Computed properties of AgNi8In3 (R3m)

This crystal was derived from AgCu8In3 (R3m) by replacing Cu by Ni.

Method
Structure relaxed by r2SCAN in the program VASP. Relaxed separately: the machine-learned potential PET-OMat-S.

Computing times, on virtual CPUs of a shared Intel Xeon server
Method | k-points | One run
r2SCAN (VASP) | 8×8×8 | not given
PET-OMat-S | n/a | under 1 s on 1 CPU
PBEsol+DMFT (w2dynamics) | 8×8×8 | 12 min on 16 CPUs
One run is the wall time to compute the 12-atom cell from scratch, at fixed geometry with those k-points, plus any analysis of its bands, orbitals and charges, which differs between methods. DMFT's k-points and times are for primitive cells, which can have fewer atoms, and one run covers its bands and all the iterations of its loop.

The properties listed below are for a state with no moment on Ni. The density of states is a broadened average over interpolated bands, and can be 20% or more from the value at the Fermi level itself.

Structure
Trigonal, R3m (No. 160, hexagonal axes), with a = 4.837 Å, c = 23.696 Å
Ni 3a (0, 0, 0.0001), 3a (0, 0, 0.4998), 9b (0.1659, 0.3318, 0.0838), 9b (0.5011, 0.0021, 0.2494)
Ag 3a (0, 0, 0.3146)
In 3a (0, 0, 0.1925), 3a (0, 0, 0.6830), 3a (0, 0, 0.8106)

Stability
At 0 K, PET-OMat-S finds no imaginary vibration in a supercell of 48 atoms.

Properties
Method | Formation energy (eV/atom) | Volume per atom (Å³) | Bulk modulus (GPa) | Density of states within 0.4 eV of E_F (states/eV per atom)
r2SCAN | 0.016 | 13.34 | n/a | 1.04
PET-OMat-S | −0.014 | 13.75 | 136 | n/a

It has no band gap in r2SCAN, and the states at the Fermi level are mainly Ni d. Dynamical mean-field theory (PBEsol+DMFT in w2dynamics; U = 8.5 eV and J = 0.93 eV on Ni d) describes the paramagnet at 600 K. Such results depend on U and J. The paramagnet is a Fermi liquid. It has a mass enhancement of 1.8 and no large unscreened d moment.